Relaxed structures: Zn2GeP2Cl2

Sheets with different numbers of (010) layers were taken from layered Zn2GeP2Cl2, stacked as in the bulk. Indices refer to the conventional cell of the ordered crystal (C2). Each sheet stands free in vacuum, and its atoms and in-plane lattice relaxed.

Zn2GeP2Cl2 (C2), relaxed in PBE+D3(BJ) (VASP):
{"group": "C2", "cell": {"a": 7.605, "b": 10.58, "c": 5.351, "beta": 133.67}, "sites": [["Cl", "4c", 0.2321, 0.6294, 0.4724], ["Ge", "2a", 0, 0.4753, 0], ["P", "4c", 0.2203, 0.8649, 0.9334], ["Zn", "2a", 0, 0.9857, 0], ["Zn", "2b", 0, 0.3003, 0.5]]}

Zn2GeP2Cl2 (C2), relaxed in revPBE+D3(BJ) (CP2K):
{"group": "C2", "cell": {"a": 7.538, "b": 10.454, "c": 5.307, "beta": 133.67}, "sites": [["Cl", "4c", 0.2269, 0.6318, 0.473], ["Ge", "2a", 0, 0.4735, 0], ["P", "4c", 0.216, 0.8632, 0.9274], ["Zn", "2a", 0, 0.9892, 0], ["Zn", "2b", 0, 0.2973, 0.5]]}

A sheet of Zn2GeP2Cl2 (C2), 1 layer, relaxed in PBE+D3(BJ) (VASP):
7
Lattice="5.3517 0.0583 0 -0.1571 5.4662 0 0 0 16.3626" pbc="T T F"
Cl 3.896 1.575 6.553
Cl 1.298 3.95 6.553
Zn 0 0 8.091
Ge 2.597 2.762 8.068
P 1.547 1.214 9.365
P 3.648 4.31 9.365
Zn -0.079 2.733 9.638

A sheet of Zn2GeP2Cl2 (C2), 1 layer, relaxed in revPBE+D3(BJ) (CP2K):
7
Lattice="5.3205 0.0494 0 -0.1649 5.4392 0 0 0 16.3626" pbc="T T F"
Cl 3.877 1.561 6.542
Cl 1.278 3.927 6.542
Zn 0 0 8.077
Ge 2.578 2.744 8.074
P 1.545 1.195 9.373
P 3.61 4.294 9.373
Zn -0.082 2.72 9.651

A sheet of Zn2GeP2Cl2 (C2), 2 layers, relaxed in PBE+D3(BJ) (VASP):
14
Lattice="5.369 0.0548 0 -0.161 5.4667 0 0 0 21.8641" pbc="T T F"
Cl 3.915 1.567 6.595
Cl 1.293 3.954 6.595
Zn 0 0 8.147
Ge 2.604 2.761 8.089
P 1.553 1.226 9.392
P 3.655 4.295 9.392
Zn -0.081 2.733 9.756
Cl 4.042 1.229 12.024
Cl 1.166 4.292 12.024
Ge 0 0 13.55
Zn 2.604 2.761 13.499
P 1.068 1.559 14.814
P 4.14 3.962 14.814
Zn 2.685 0.027 15.084
